Relaxed structures: Cs2O

Biaxial strain was applied to Cs2O in the (0001) plane. Positive strain is tensile. The atoms and the rest of the lattice relaxed, so that the only stress is the imposed one.

Cs2O (R-3m), relaxed in WC (Quantum ESPRESSO):
{"group": "R-3m", "cell": {"a": 4.113, "c": 21.649}, "sites": [["Cs", "6c", 0, 0, 0.2639], ["O", "3a", 0, 0, 0]]}

Cs2O (R-3m), relaxed in AM05 (SIESTA):
{"group": "R-3m", "cell": {"a": 4.127, "c": 21.789}, "sites": [["Cs", "6c", 0, 0, 0.2639], ["O", "3a", 0, 0, 0]]}

Cs2O (R-3m), -1% biaxial strain in the (0001) plane, relaxed in PBEsol (VASP):
{"group": "R-3m", "cell": {"a": 4.084, "c": 20.892}, "sites": [["Cs", "6c", 0, 0, 0.2602], ["O", "3a", 0, 0, 0]]}

Cs2O (R-3m), -1% biaxial strain in the (0001) plane, relaxed in WC (Quantum ESPRESSO):
{"group": "R-3m", "cell": {"a": 4.075, "c": 21.387}, "sites": [["Cs", "6c", 0, 0, 0.2623], ["O", "3a", 0, 0, 0]]}

Cs2O (R-3m), -1% biaxial strain in the (0001) plane, relaxed in AM05 (SIESTA):
{"group": "R-3m", "cell": {"a": 4.086, "c": 21.895}, "sites": [["Cs", "6c", 0, 0, 0.2635], ["O", "3a", 0, 0, 0]]}

Cs2O (R-3m), +1% biaxial strain in the (0001) plane, relaxed in PBEsol (VASP):
{"group": "R-3m", "cell": {"a": 4.166, "c": 20.522}, "sites": [["Cs", "6c", 0, 0, 0.2605], ["O", "3a", 0, 0, 0]]}

Cs2O (R-3m), +1% biaxial strain in the (0001) plane, relaxed in WC (Quantum ESPRESSO):
{"group": "R-3m", "cell": {"a": 4.158, "c": 21.719}, "sites": [["Cs", "6c", 0, 0, 0.265], ["O", "3a", 0, 0, 0]]}

Cs2O (R-3m), +1% biaxial strain in the (0001) plane, relaxed in AM05 (SIESTA):
{"group": "R-3m", "cell": {"a": 4.169, "c": 21.69}, "sites": [["Cs", "6c", 0, 0, 0.2643], ["O", "3a", 0, 0, 0]]}

Cs2O (R-3m), +2% biaxial strain in the (0001) plane, relaxed in PBEsol (VASP) (doubtful):
{"group": "R-3m", "cell": {"a": 4.207, "c": 20.314}, "sites": [["Cs", "6c", 0, 0, 0.2606], ["O", "3a", 0, 0, 0]]}

Cs2O (R-3m), +2% biaxial strain in the (0001) plane, relaxed in WC (Quantum ESPRESSO):
{"group": "R-3m", "cell": {"a": 4.199, "c": 21.578}, "sites": [["Cs", "6c", 0, 0, 0.2653], ["O", "3a", 0, 0, 0]]}

Cs2O (R-3m), +2% biaxial strain in the (0001) plane, relaxed in AM05 (SIESTA):
{"group": "R-3m", "cell": {"a": 4.21, "c": 21.559}, "sites": [["Cs", "6c", 0, 0, 0.2646], ["O", "3a", 0, 0, 0]]}

Cs2O (R-3m), +2% biaxial strain in the (0001) plane, other dimensions held, relaxed in PBEsol (VASP):
{"group": "R-3m", "cell": {"a": 4.207, "c": 20.649}, "sites": [["Cs", "6c", 0, 0, 0.2616], ["O", "3a", 0, 0, 0]]}

Cs2O (R-3m), +2% biaxial strain in the (0001) plane, other dimensions held, relaxed in WC (Quantum ESPRESSO):
{"group": "R-3m", "cell": {"a": 4.199, "c": 21.746}, "sites": [["Cs", "6c", 0, 0, 0.2659], ["O", "3a", 0, 0, 0]]}

Cs2O (R-3m), +2% biaxial strain in the (0001) plane, other dimensions held, relaxed in AM05 (SIESTA):
{"group": "R-3m", "cell": {"a": 4.21, "c": 21.774}, "sites": [["Cs", "6c", 0, 0, 0.2653], ["O", "3a", 0, 0, 0]]}
